In4TeSSe2 (Cm)

This crystal was derived from In2TeSe (Cm; itself made from InSe by substitution) by replacing 50% of the Te by S in an ordered pattern.

How was it computed?
Structure relaxed by PBE+D3(BJ) in our DFT code. Also run on that structure: the hybrid HSE06+D3(BJ) (VASP). Relaxed separately: the machine-learned potential PET-MAD-S 1.6+D3(BJ).

Computing times, on virtual CPUs of a shared Intel Xeon (Granite Rapids) server
Method | k-points | One run
PBE+D3(BJ) (our DFT code) | 6×4×6 | 2.6 min on 1 CPU
r2SCAN+D3(BJ) (VASP) | 6×4×6 | not given
HSE06+D3(BJ) (VASP) | 3×2×3 | not given
PET-MAD-S 1.6+D3(BJ) | n/a | under 1 s on 1 CPU
One run is the wall time to compute the 8-atom cell from scratch, at fixed geometry with those k-points, plus any analysis of its bands, orbitals and charges, which differs between methods.

Spin-orbit coupling is left out of the properties listed below, though the crystal holds Te. The formation energy's elemental references include the S8 molecule.

What does the calculation predict?
Property | PBE+D3(BJ) | HSE06+D3(BJ) | PET-MAD-S 1.6+D3(BJ)
Band gap (eV) | 0.25 | 0.94 | n/a
Formation energy (eV/atom) | −0.440 | n/a | −0.624
Volume per atom (Å³) | 30.08 | n/a | 30.08
Bulk modulus (GPa) | 26 | n/a | 28

The PBE+D3(BJ) gap is so narrow that the bands may be crossed or inverted.

What is known of its stability?
At 0 K, PBE+D3(BJ) finds no imaginary vibration at the zone centre. Its PBE+D3(BJ) energy of mixing from In2TeSe and In2SSe in the Cm structure is +9 meV/atom.

Where are the atoms?
The crystal is monoclinic (Cm). Its primitive cell in extended XYZ format, in Å:
8
Lattice="0 4.0818 0 -0.8755 0 6.975 8.4466 -2.0409 0.0458" pbc="T T T"
Se 6.403 0 5.729
Se 3.261 2.041 6.348
In 2.733 0 0.333
In 8.402 2.041 0.077
In 2.287 2.041 3.89
In 7.969 0 3.544
S 7.05 2.041 2.257
Te 3.936 0 2.881